Tetragonal CoIr2Al2 from first principles

CoIr2Al2 was built from CoCu2Al2 (I4/mmm; itself made from Al by substitution) by replacing Cu by Ir.

How was it computed?
PBEsol: plane-wave DFT (Quantum ESPRESSO), gave the structure
v2-sregTM: meta-GGA DFT (VASP), at the PBEsol geometry

Computing times, on virtual CPUs of a shared Intel Xeon server
Method | k-points | One run
PBEsol (Quantum ESPRESSO) | 13×13×13 | 2.7 min on 8 CPUs
v2-sregTM (VASP) | 13×13×13 | not given
PBEsol+DMFT (w2dynamics) | 14×14×14 | not given
One run is the wall time to compute the 5-atom cell from scratch, at fixed geometry with those k-points, plus any analysis of its bands, orbitals and charges, which differs between methods. DMFT's k-points and times are for primitive cells, which can have fewer atoms, and one run covers its bands and all the iterations of its loop.

A machine-learned potential finds that this structure, once disturbed, distorts and gains at least 59 meV per atom. v2-sregTM is a simplified and regularised form of Tao and Mo's meta-GGA. The density of states is a broadened average over interpolated bands, and can be 20% or more from the value at the Fermi level itself. Bulk CoIr2Al2 was computed with parallel spins. At its relaxed geometry under PBEsol, one antiparallel start ends about 205 meV per magnetic atom higher, and no other order was tried.

Where are the atoms?
The crystal is tetragonal (I4/mmm). Its primitive cell in extended XYZ format, in Å:
5
Lattice="0 -2.7865 0 -2.7865 0 0 1.3933 -1.3933 -8.9437" pbc="T T T"
Al 0 -2.787 -5.619
Al -1.393 -1.393 -3.324
Co -1.393 -1.393 0
Ir -1.393 -1.393 -7.267
Ir 0 -2.787 -1.676

What does the calculation predict?
Property | PBEsol | v2-sregTM
Formation energy (eV/atom) | −0.248 | n/a
Spin moment per atom (μB) | 0.53 | 0.52
Volume per atom (Å³) | 13.89 | n/a
Density of states at E_F (states/eV per atom) | 0.80 | 0.68

It has no band gap in PBEsol, and the states at the Fermi level are mainly Co d and Ir d. PBEsol in the program VASP has no result, as it relaxes the parent to another structure. r2SCAN in the program VASP has no result, as its relaxation didn't settle in 14 steps. Dynamical mean-field theory (PBEsol+DMFT in w2dynamics; U = 7.3 eV and J = 0.88 eV on Co d) describes the paramagnet at 600 K. Such results depend on U and J. The paramagnet is a metal whose quasiparticles are damped, so its mass enhancement is rough. It has a mass enhancement of 2.0 and unscreened d moments of up to 1.0 μB.